Relaxed structures: Zr2Al3

Biaxial strain was applied to Zr2Al3 in the (001) plane. Positive strain is tensile. The atoms and the rest of the lattice relaxed, so that the only stress is the imposed one.

Zr2Al3 (Fdd2), relaxed in r2SCAN (VASP):
{"group": "Fdd2", "cell": {"a": 9.586, "b": 13.939, "c": 5.565}, "sites": [["Al", "8a", 0, 0, 0.1408], ["Al", "16b", 0.069, 0.1157, 0.5076], ["Zr", "16b", 0.0688, 0.1973, 0]]}

Zr2Al3 (Fdd2), relaxed in PBEsol (VASP):
{"group": "Fdd2", "cell": {"a": 9.555, "b": 13.826, "c": 5.546}, "sites": [["Al", "8a", 0, 0, 0.1339], ["Al", "16b", 0.0678, 0.1144, 0.51], ["Zr", "16b", 0.0666, 0.1973, 0.001]]}

Zr2Al3 (Fdd2), relaxed in rVV10 (Quantum ESPRESSO):
{"group": "Fdd2", "cell": {"a": 9.618, "b": 13.961, "c": 5.589}, "sites": [["Al", "8a", 0, 0, 0.1379], ["Al", "16b", 0.0684, 0.1151, 0.5087], ["Zr", "16b", 0.0679, 0.1973, 0.0003]]}

Zr2Al3 (Fdd2), relaxed in MS-B86bl (VASP):
{"group": "Fdd2", "cell": {"a": 9.634, "b": 13.943, "c": 5.593}, "sites": [["Al", "8a", 0, 0, 0.1346], ["Al", "16b", 0.0682, 0.1145, 0.5092], ["Zr", "16b", 0.0667, 0.1971, 0.0014]]}

Zr2Al3 (Fdd2), relaxed in LAK (VASP):
{"group": "Fdd2", "cell": {"a": 9.645, "b": 14.073, "c": 5.605}, "sites": [["Al", "8a", 0, 0, 0.1459], ["Al", "16b", 0.07, 0.1165, 0.5055], ["Zr", "16b", 0.0703, 0.1973, 0.9995]]}

Zr2Al3 (Fdd2), -1% biaxial strain in the (001) plane, relaxed in r2SCAN (VASP):
{"group": "Fdd2", "cell": {"a": 9.489, "b": 13.802, "c": 5.597}, "sites": [["Al", "8a", 0, 0, 0.8605], ["Al", "16b", 0.0687, 0.385, 0.9925], ["Zr", "16b", 0.0689, 0.3028, 0.4993]]}

Zr2Al3 (Fdd2), -1% biaxial strain in the (001) plane, relaxed in PBEsol (VASP):
{"group": "Fdd2", "cell": {"a": 9.459, "b": 13.687, "c": 5.579}, "sites": [["Al", "8a", 0, 0, 0.1331], ["Al", "16b", 0.0675, 0.1137, 0.5099], ["Zr", "16b", 0.0669, 0.1971, 0.0016]]}

Zr2Al3 (Fdd2), -1% biaxial strain in the (001) plane, relaxed in rVV10 (Quantum ESPRESSO):
{"group": "Fdd2", "cell": {"a": 9.521, "b": 13.822, "c": 5.622}, "sites": [["Al", "8a", 0, 0, 0.8631], ["Al", "16b", 0.0681, 0.3856, 0.9915], ["Zr", "16b", 0.0681, 0.3029, 0.499]]}

Zr2Al3 (Fdd2), -1% biaxial strain in the (001) plane, relaxed in MS-B86bl (VASP):
{"group": "Fdd2", "cell": {"a": 9.538, "b": 13.804, "c": 5.625}, "sites": [["Al", "8a", 0, 0, 0.1337], ["Al", "16b", 0.0679, 0.1138, 0.5091], ["Zr", "16b", 0.067, 0.1969, 0.002]]}

Zr2Al3 (Fdd2), -2% biaxial strain in the (001) plane, relaxed in r2SCAN (VASP):
{"group": "Fdd2", "cell": {"a": 9.393, "b": 13.662, "c": 5.633}, "sites": [["Al", "8a", 0, 0, 0.1383], ["Al", "16b", 0.0683, 0.1142, 0.5073], ["Zr", "16b", 0.069, 0.197, 0.0015]]}

Zr2Al3 (Fdd2), -2% biaxial strain in the (001) plane, relaxed in PBEsol (VASP):
{"group": "Fdd2", "cell": {"a": 9.364, "b": 13.549, "c": 5.615}, "sites": [["Al", "8a", 0, 0, 0.8677], ["Al", "16b", 0.0671, 0.387, 0.9904], ["Zr", "16b", 0.0672, 0.303, 0.4978]]}

Zr2Al3 (Fdd2), -2% biaxial strain in the (001) plane, relaxed in rVV10 (Quantum ESPRESSO):
{"group": "Fdd2", "cell": {"a": 9.425, "b": 13.683, "c": 5.658}, "sites": [["Al", "8a", 0, 0, 0.136], ["Al", "16b", 0.0677, 0.1137, 0.5083], ["Zr", "16b", 0.0684, 0.197, 0.0017]]}

Zr2Al3 (Fdd2), -2% biaxial strain in the (001) plane, relaxed in MS-B86bl (VASP):
{"group": "Fdd2", "cell": {"a": 9.441, "b": 13.665, "c": 5.661}, "sites": [["Al", "8a", 0, 0, 0.1328], ["Al", "16b", 0.0675, 0.1131, 0.5089], ["Zr", "16b", 0.0673, 0.1968, 0.0027]]}

Zr2Al3 (Fdd2), -3% biaxial strain in the (001) plane, relaxed in r2SCAN (VASP):
{"group": "Fdd2", "cell": {"a": 9.298, "b": 13.523, "c": 5.672}, "sites": [["Al", "8a", 0, 0, 0.1371], ["Al", "16b", 0.0678, 0.1133, 0.507], ["Zr", "16b", 0.0692, 0.197, 0.0024]]}

Zr2Al3 (Fdd2), -3% biaxial strain in the (001) plane, relaxed in PBEsol (VASP):
{"group": "Fdd2", "cell": {"a": 9.268, "b": 13.411, "c": 5.654}, "sites": [["Al", "8a", 0, 0, 0.8683], ["Al", "16b", 0.0667, 0.3877, 0.9908], ["Zr", "16b", 0.0675, 0.3031, 0.4971]]}

Zr2Al3 (Fdd2), -3% biaxial strain in the (001) plane, relaxed in rVV10 (Quantum ESPRESSO):
{"group": "Fdd2", "cell": {"a": 9.329, "b": 13.543, "c": 5.698}, "sites": [["Al", "8a", 0, 0, 0.1351], ["Al", "16b", 0.0673, 0.1129, 0.5078], ["Zr", "16b", 0.0687, 0.197, 0.0026]]}

Zr2Al3 (Fdd2), -3% biaxial strain in the (001) plane, relaxed in MS-B86bl (VASP):
{"group": "Fdd2", "cell": {"a": 9.345, "b": 13.525, "c": 5.701}, "sites": [["Al", "8a", 0, 0, 0.132], ["Al", "16b", 0.067, 0.1123, 0.5085], ["Zr", "16b", 0.0677, 0.1968, 0.0035]]}

Zr2Al3 (Fdd2), -3% biaxial strain in the (001) plane, relaxed in LAK (VASP):
{"group": "Fdd2", "cell": {"a": 9.356, "b": 13.653, "c": 5.71}, "sites": [["Al", "8a", 0, 0, 0.1417], ["Al", "16b", 0.0687, 0.1142, 0.505], ["Zr", "16b", 0.0706, 0.197, 0.0022]]}

Zr2Al3 (Fdd2), -3% biaxial strain in the (001) plane, other dimensions held, relaxed in r2SCAN (VASP):
{"group": "Fdd2", "cell": {"a": 9.298, "b": 13.523, "c": 5.565}, "sites": [["Al", "8a", 0, 0, 0.1385], ["Al", "16b", 0.068, 0.114, 0.5077], ["Zr", "16b", 0.0689, 0.1972, 0.001]]}

Zr2Al3 (Fdd2), -3% biaxial strain in the (001) plane, other dimensions held, relaxed in PBEsol (VASP):
{"group": "Fdd2", "cell": {"a": 9.268, "b": 13.411, "c": 5.546}, "sites": [["Al", "8a", 0, 0, 0.8672], ["Al", "16b", 0.0668, 0.3871, 0.9902], ["Zr", "16b", 0.0671, 0.3029, 0.4983]]}

Zr2Al3 (Fdd2), -3% biaxial strain in the (001) plane, other dimensions held, relaxed in rVV10 (Quantum ESPRESSO):
{"group": "Fdd2", "cell": {"a": 9.329, "b": 13.543, "c": 5.588}, "sites": [["Al", "8a", 0, 0, 0.1366], ["Al", "16b", 0.0675, 0.1137, 0.5085], ["Zr", "16b", 0.0683, 0.1971, 0.0012]]}

Zr2Al3 (Fdd2), -3% biaxial strain in the (001) plane, other dimensions held, relaxed in MS-B86bl (VASP):
{"group": "Fdd2", "cell": {"a": 9.345, "b": 13.525, "c": 5.592}, "sites": [["Al", "8a", 0, 0, 0.1332], ["Al", "16b", 0.0672, 0.113, 0.5092], ["Zr", "16b", 0.0672, 0.197, 0.0022]]}
